Relaxed structures: Ga3Al2BAsSb5

One point defect at a time was put into Ga3Al2BAsSb5: B interstitial; H interstitial. The perfect cell has 24 atoms. Its lattice was held, and the atoms relaxed.

Ga3Al2BAsSb5 (P1), relaxed in LDA:
24
Lattice="0 8.2593 0 -2.3712 4.1297 6.7779 10.7416 -2.0648 0.0149" pbc="T T T"
Al 10.682 2.063 0.149
Al 10.682 6.193 0.149
Sb 2.429 4.13 1.073
Sb 2.429 8.26 1.073
Ga 6.792 2.066 1.221
Ga 6.792 6.196 1.221
As 9.094 2.067 2.007
As 9.094 6.197 2.007
B 2.816 2.064 2.264
B 2.816 6.193 2.264
Sb 4.948 2.062 3.042
Sb 4.948 6.192 3.042
Ga -1.133 2.066 3.243
Ga -1.133 6.196 3.243
Sb 1.353 2.066 4.044
Sb 1.353 6.196 4.044
Al 5.562 4.127 4.484
Al 5.562 8.256 4.484
Sb 8.042 4.128 5.35
Sb 8.042 8.258 5.35
Ga 1.582 4.131 5.649
Ga 1.582 8.26 5.649
Sb 4.018 4.132 6.543
Sb 4.018 8.261 6.543

A neutral B interstitial in Ga3Al2BAsSb5 (P1), 24-atom cell, relaxed in LDA:
25
Lattice="0 8.2593 0 -2.3712 4.1297 6.7779 10.7416 -2.0648 0.0149" pbc="T T T"
Al 10.613 6.228 0.118
Al 10.672 2.097 0.173
Sb 2.338 0.323 0.96
Sb 2.436 3.903 1.023
Ga 6.804 2.063 1.225
Ga 6.848 6.141 1.187
As 9.099 2.082 2.024
As 9.114 6.238 2.015
B 3.169 5.542 2.216
B 2.798 2.082 2.28
B 2.474 6.92 2.313
Sb 4.936 1.979 3.017
Sb 5.137 5.939 3.111
Ga 9.56 4.162 3.23
Ga -1.128 2.096 3.262
Sb 1.357 2.112 4.046
Sb 1.278 6.347 4.093
Al 5.533 8.152 4.424
Al 5.6 3.911 4.609
Sb 8.016 8.268 5.346
Sb 8.063 4.165 5.363
Ga 1.595 4.199 5.602
Ga 1.593 8.349 5.686
Sb 4.037 8.226 6.509
Sb 3.99 4.108 6.591

A neutral H interstitial in Ga3Al2BAsSb5 (P1), 24-atom cell, relaxed in LDA:
25
Lattice="0 8.2593 0 -2.3712 4.1297 6.7779 10.7416 -2.0648 0.0149" pbc="T T T"
Al 10.599 6.245 0.15
Al -0.039 4.077 0.19
Sb 2.341 0.481 0.891
Sb 2.456 3.975 1.131
Ga 6.799 2.031 1.268
Ga 6.795 6.149 1.257
H 2.637 6.668 1.448
As 9.102 2.027 2.048
As 9.091 6.191 2.057
B 2.827 2.092 2.377
B 2.873 5.855 2.356
Sb 4.974 2.021 3.103
Sb 4.974 6.131 3.078
Ga -1.114 6.166 3.24
Ga -1.126 2.049 3.302
Sb 1.378 6.174 4.022
Sb 1.342 2.05 4.149
Al 5.555 4.097 4.53
Al 5.587 8.199 4.523
Sb 8.031 4.147 5.325
Sb 8.072 8.237 5.429
Ga 1.612 4.19 5.652
Ga 1.617 8.195 5.691
Sb 4.019 4.098 6.597
Sb 4.048 8.216 6.578
